Relaxed structures: GaAl3As2Sb2

Films of GaAl3As2Sb2 with (11-20) faces were cut to different thicknesses. Each has the bulk's composition, and bare surfaces. The in-plane lattice was held at the bulk's, and all atoms relaxed.

GaAl3As2Sb2 (P3m1), relaxed in HSE06:
{"group": "P3m1", "cell": {"a": 4.18, "c": 13.783}, "sites": [["Al", "1b", "1/3", "2/3", 0.4925], ["Al", "1c", "2/3", "1/3", 0.2586], ["Al", "1c", "2/3", "1/3", 0.7582], ["As", "1c", "2/3", "1/3", 0.4382], ["As", "1c", "2/3", "1/3", 0.9377], ["Ga", "1b", "1/3", "2/3", 0.9939], ["Sb", "1b", "1/3", "2/3", 0.1868], ["Sb", "1b", "1/3", "2/3", 0.6861]]}

The (11-20) surface of GaAl3As2Sb2 (P3m1), 4.2 Å film, relaxed in HSE06:
16
Lattice="13.7832 0 0 0 7.2399 0 0 0 15.0853" pbc="T T F"
Sb 4.43 1.136 6.099
Sb 11.321 1.111 6.105
As 1.002 6.121 6.452
As 7.886 6.101 6.455
Al 6.812 0.891 7.193
Ga 13.704 0.925 7.184
Al 10.139 6.325 7.28
Al 3.257 6.35 7.283
Al 3.257 2.73 7.803
Al 10.139 2.706 7.805
Al 6.812 4.511 7.892
Ga 13.704 4.545 7.902
As 1.002 2.501 8.633
As 7.886 2.481 8.631
Sb 11.321 4.731 8.98
Sb 4.43 4.756 8.986

The (11-20) surface of GaAl3As2Sb2 (P3m1), 4.2 Å film, relaxed in PBEsol:
16
Lattice="13.7535 0 0 0 7.2235 0 0 0 15.0853" pbc="T T F"
Sb 4.425 1.121 6.083
Sb 11.302 1.089 6.095
As 7.871 6.09 6.43
As 0.999 6.127 6.45
Al 6.796 0.889 7.208
Ga 13.669 0.938 7.197
Al 3.25 6.339 7.306
Al 10.114 6.302 7.298
Al 3.25 2.727 7.779
Al 10.114 2.69 7.787
Al 6.796 4.501 7.877
Ga 13.669 4.549 7.888
As 0.999 2.515 8.635
As 7.871 2.478 8.655
Sb 4.425 4.733 9.002
Sb 11.302 4.7 8.99

The (11-20) surface of GaAl3As2Sb2 (P3m1), 4.2 Å film, relaxed in r2SCAN:
16
Lattice="13.7937 0 0 0 7.238 0 0 0 15.0853" pbc="T T F"
Sb 4.433 1.132 6.1
Sb 11.333 1.11 6.106
As 0.999 6.123 6.475
As 7.894 6.099 6.47
Al 6.818 0.89 7.189
Ga 13.711 0.927 7.181
Al 3.257 6.348 7.286
Al 10.15 6.322 7.278
Al 3.257 2.729 7.799
Al 10.15 2.703 7.807
Al 6.818 4.509 7.897
Ga 13.711 4.546 7.905
As 0.999 2.504 8.61
As 7.894 2.48 8.615
Sb 11.333 4.729 8.98
Sb 4.433 4.751 8.986

The (11-20) surface of GaAl3As2Sb2 (P3m1), 6.3 Å film, relaxed in HSE06:
24
Lattice="13.7832 0 0 0 7.2399 0 0 0 17.1706" pbc="T T F"
Sb 4.345 1.401 6.153
Sb 11.236 1.394 6.159
As 0.898 5.93 6.402
As 7.786 5.938 6.411
Al 3.219 6.408 6.888
Al 10.102 6.4 6.892
Al 6.782 0.824 6.978
Ga 13.674 0.832 6.963
Al 3.481 2.236 8.585
Al 10.356 2.227 8.585
As 0.964 2.414 8.585
As 7.838 2.418 8.585
Sb 4.428 4.765 8.585
Sb 11.313 4.755 8.585
Ga 0.254 4.902 8.585
Al 7.152 4.91 8.585
Al 6.782 0.824 10.192
Ga 13.674 0.832 10.207
Al 3.219 6.408 10.283
Al 10.102 6.4 10.278
As 0.898 5.93 10.769
As 7.786 5.938 10.76
Sb 4.345 1.401 11.018
Sb 11.236 1.394 11.012

The (11-20) surface of GaAl3As2Sb2 (P3m1), 6.3 Å film, relaxed in PBEsol:
24
Lattice="13.7535 0 0 0 7.2235 0 0 0 17.1706" pbc="T T F"
Sb 4.333 1.405 6.145
Sb 11.219 1.394 6.155
As 0.887 5.922 6.402
As 7.768 5.924 6.397
Al 3.207 6.404 6.923
Al 10.08 6.393 6.925
Al 6.757 0.814 7.005
Ga 13.637 0.828 6.993
Al 3.474 2.197 8.585
Al 10.333 2.183 8.585
As 0.964 2.424 8.585
As 7.826 2.427 8.585
Sb 4.432 4.732 8.585
Sb 11.3 4.718 8.585
Ga 0.259 4.91 8.585
Al 7.155 4.923 8.585
Al 6.757 0.814 10.166
Ga 13.637 0.828 10.178
Al 3.207 6.404 10.248
Al 10.08 6.393 10.246
As 0.887 5.922 10.769
As 7.768 5.924 10.774
Sb 4.333 1.405 11.026
Sb 11.219 1.394 11.016

The (11-20) surface of GaAl3As2Sb2 (P3m1), 6.3 Å film, relaxed in r2SCAN:
24
Lattice="13.7937 0 0 0 7.238 0 0 0 17.1706" pbc="T T F"
Sb 4.349 1.398 6.151
Sb 11.252 1.388 6.158
As 0.895 5.937 6.411
As 7.795 5.944 6.417
Al 3.218 6.401 6.882
Al 10.113 6.391 6.885
Al 6.79 0.829 6.974
Ga 13.684 0.834 6.97
Al 3.476 2.235 8.585
Al 10.362 2.225 8.585
As 0.962 2.417 8.585
As 7.846 2.419 8.585
Sb 4.43 4.762 8.585
Sb 11.325 4.751 8.585
Ga 0.248 4.9 8.585
Al 7.155 4.906 8.585
Al 6.79 0.829 10.196
Ga 13.684 0.834 10.2
Al 3.218 6.401 10.289
Al 10.113 6.391 10.286
As 0.895 5.937 10.76
As 7.795 5.944 10.754
Sb 4.349 1.398 11.02
Sb 11.252 1.388 11.013

The (11-20) surface of GaAl3As2Sb2 (P3m1), 8.3 Å film, relaxed in HSE06:
32
Lattice="13.7832 0 0 0 7.2399 0 0 0 19.2559" pbc="T T F"
Sb 4.338 1.347 6.041
Sb 11.231 1.338 6.05
As 0.892 5.979 6.507
As 7.773 5.983 6.502
Al 10.079 6.449 7.017
Al 3.201 6.46 7.025
Al 6.703 0.829 7.088
Ga 13.605 0.848 7.062
Al 3.435 2.303 8.373
Al 10.318 2.297 8.376
As 0.945 2.422 8.58
As 7.827 2.422 8.581
Ga 0.192 4.847 8.583
Sb 11.277 4.769 8.648
Al 7.104 4.852 8.574
Sb 4.398 4.774 8.651
Sb 11.277 1.149 10.608
Sb 4.398 1.154 10.605
Ga 0.192 1.227 10.673
Al 7.104 1.232 10.682
As 0.945 6.042 10.676
As 7.827 6.042 10.675
Al 3.435 5.923 10.883
Al 10.318 5.917 10.879
Al 3.201 2.84 12.231
Al 10.079 2.829 12.239
Al 6.703 4.449 12.168
Ga 13.605 4.468 12.194
As 0.892 2.359 12.749
As 7.773 2.363 12.754
Sb 4.338 4.967 13.215
Sb 11.231 4.958 13.206

The (11-20) surface of GaAl3As2Sb2 (P3m1), 8.3 Å film, relaxed in PBEsol:
32
Lattice="13.7535 0 0 0 7.2235 0 0 0 19.2559" pbc="T T F"
Sb 4.323 1.34 6.017
Sb 11.212 1.324 6.032
As 0.89 5.974 6.545
As 7.755 5.973 6.511
Al 6.662 0.819 7.123
Ga 13.559 0.846 7.092
Al 3.193 6.473 7.094
Al 10.054 6.453 7.073
Al 3.429 2.279 8.355
Al 10.3 2.268 8.36
As 0.943 2.431 8.57
As 7.817 2.429 8.571
Ga 0.193 4.842 8.613
Al 7.104 4.854 8.591
Sb 4.401 4.744 8.676
Sb 11.261 4.738 8.668
Sb 4.401 1.133 10.58
Sb 11.261 1.126 10.588
Ga 0.193 1.231 10.643
Al 7.104 1.242 10.664
As 0.943 6.042 10.686
As 7.817 6.041 10.685
Al 3.429 5.891 10.901
Al 10.3 5.88 10.896
Al 6.662 4.431 12.133
Al 10.054 2.841 12.183
Al 3.193 2.861 12.161
Ga 13.559 4.458 12.163
As 0.89 2.362 12.711
As 7.755 2.362 12.745
Sb 11.212 4.936 13.224
Sb 4.323 4.952 13.238

The (11-20) surface of GaAl3As2Sb2 (P3m1), 8.3 Å film, relaxed in r2SCAN:
32
Lattice="13.7937 0 0 0 7.238 0 0 0 19.2559" pbc="T T F"
Sb 4.341 1.349 6.04
Sb 11.248 1.339 6.052
As 0.888 5.984 6.526
As 7.785 5.984 6.511
Al 10.094 6.44 6.999
Al 3.202 6.455 7.012
Al 6.715 0.834 7.074
Ga 13.617 0.852 7.066
Al 3.432 2.3 8.377
Al 10.322 2.294 8.381
As 0.943 2.423 8.576
As 7.832 2.419 8.577
Ga 0.186 4.843 8.591
Sb 4.399 4.772 8.641
Al 7.106 4.847 8.575
Sb 11.288 4.767 8.64
Sb 11.288 1.148 10.616
Sb 4.399 1.153 10.615
Ga 0.186 1.224 10.665
Al 7.106 1.228 10.681
As 0.943 6.042 10.68
As 7.832 6.038 10.679
Al 3.432 5.919 10.879
Al 10.322 5.913 10.875
Al 3.202 2.836 12.244
Al 6.715 4.453 12.182
Ga 13.617 4.471 12.19
Al 10.094 2.821 12.256
As 0.888 2.365 12.73
As 7.785 2.365 12.745
Sb 4.341 4.968 13.216
Sb 11.248 4.958 13.204

The (11-20) surface of GaAl3As2Sb2 (P3m1), 10.4 Å film, relaxed in HSE06:
40
Lattice="13.7832 0 0 0 7.2399 0 0 0 21.3412" pbc="T T F"
Sb 4.325 1.385 6.086
Sb 11.219 1.379 6.09
As 0.861 5.982 6.504
As 7.748 5.987 6.507
Al 10.063 6.457 6.947
Al 3.179 6.464 6.954
Al 6.686 0.827 7.116
Ga 13.587 0.846 7.092
Al 3.415 2.307 8.433
Al 10.3 2.303 8.431
Sb 4.395 4.766 8.522
Sb 11.277 4.763 8.524
As 0.927 2.427 8.625
As 7.811 2.428 8.62
Ga 0.175 4.854 8.593
Al 7.083 4.856 8.586
Ga 0.159 1.186 10.671
Sb 4.374 1.197 10.671
Al 7.074 1.192 10.671
Sb 11.253 1.195 10.671
As 0.928 6.013 10.671
Al 3.412 5.97 10.671
As 7.81 6.016 10.671
Al 10.295 5.968 10.671
As 0.927 2.427 12.716
As 7.811 2.428 12.721
Ga 0.175 4.854 12.748
Sb 4.395 4.766 12.819
Sb 11.277 4.763 12.817
Al 7.083 4.856 12.755
Al 3.415 2.307 12.908
Al 10.3 2.303 12.91
Al 6.686 0.827 14.225
Ga 13.587 0.846 14.25
Al 3.179 6.464 14.388
Al 10.063 6.457 14.394
As 0.861 5.982 14.837
As 7.748 5.987 14.835
Sb 4.325 1.385 15.255
Sb 11.219 1.379 15.252

The (11-20) surface of GaAl3As2Sb2 (P3m1), 10.4 Å film, relaxed in PBEsol:
40
Lattice="13.7535 0 0 0 7.2235 0 0 0 21.3412" pbc="T T F"
Sb 4.312 1.39 6.081
Sb 11.202 1.379 6.089
As 0.851 5.978 6.528
As 7.728 5.975 6.507
Al 3.165 6.474 7.006
Al 10.037 6.461 6.991
Ga 13.54 0.841 7.136
Al 6.648 0.813 7.159
Al 3.405 2.282 8.435
Al 10.28 2.276 8.434
Sb 4.395 4.739 8.523
Sb 11.261 4.736 8.525
As 0.923 2.432 8.636
As 7.798 2.43 8.623
Ga 0.175 4.851 8.611
Al 7.078 4.854 8.593
Ga 0.164 1.184 10.671
Sb 4.374 1.185 10.671
Al 7.072 1.197 10.671
Sb 11.24 1.182 10.671
Al 3.411 5.942 10.671
Al 10.279 5.941 10.671
As 0.928 6.006 10.671
As 7.799 6.012 10.671
As 0.923 2.432 12.706
As 7.798 2.43 12.718
Ga 0.175 4.851 12.73
Al 7.078 4.854 12.748
Sb 4.395 4.739 12.818
Sb 11.261 4.736 12.816
Al 3.405 2.282 12.906
Al 10.28 2.276 12.907
Al 6.648 0.813 14.182
Ga 13.54 0.841 14.205
Al 3.165 6.474 14.335
Al 10.037 6.461 14.35
As 0.851 5.978 14.813
As 7.728 5.975 14.834
Sb 4.312 1.39 15.26
Sb 11.202 1.379 15.252

The (11-20) surface of GaAl3As2Sb2 (P3m1), 10.4 Å film, relaxed in r2SCAN:
40
Lattice="13.7937 0 0 0 7.238 0 0 0 21.3412" pbc="T T F"
Sb 4.329 1.385 6.082
Sb 11.237 1.378 6.088
As 0.86 5.988 6.521
As 7.76 5.991 6.514
Al 10.077 6.449 6.935
Al 3.181 6.459 6.946
Al 6.697 0.833 7.104
Ga 13.598 0.849 7.099
Al 3.41 2.305 8.432
Al 10.305 2.301 8.43
Sb 4.398 4.763 8.519
Sb 11.288 4.761 8.521
As 0.924 2.428 8.628
As 7.817 2.426 8.618
Ga 0.17 4.852 8.6
Al 7.088 4.852 8.587
Ga 0.154 1.184 10.671
Sb 4.374 1.196 10.671
Al 7.076 1.191 10.671
Sb 11.263 1.194 10.671
As 0.926 6.011 10.671
Al 3.409 5.966 10.671
As 7.816 6.013 10.671
Al 10.299 5.965 10.671
As 0.924 2.428 12.714
As 7.817 2.426 12.723
Ga 0.17 4.852 12.741
Sb 4.398 4.763 12.822
Sb 11.288 4.761 12.82
Al 7.088 4.852 12.754
Al 3.41 2.305 12.91
Al 10.305 2.301 12.911
Al 6.697 0.833 14.237
Ga 13.598 0.849 14.243
Al 10.077 6.449 14.406
Al 3.181 6.459 14.395
As 0.86 5.988 14.82
As 7.76 5.991 14.827
Sb 4.329 1.385 15.26
Sb 11.237 1.378 15.253
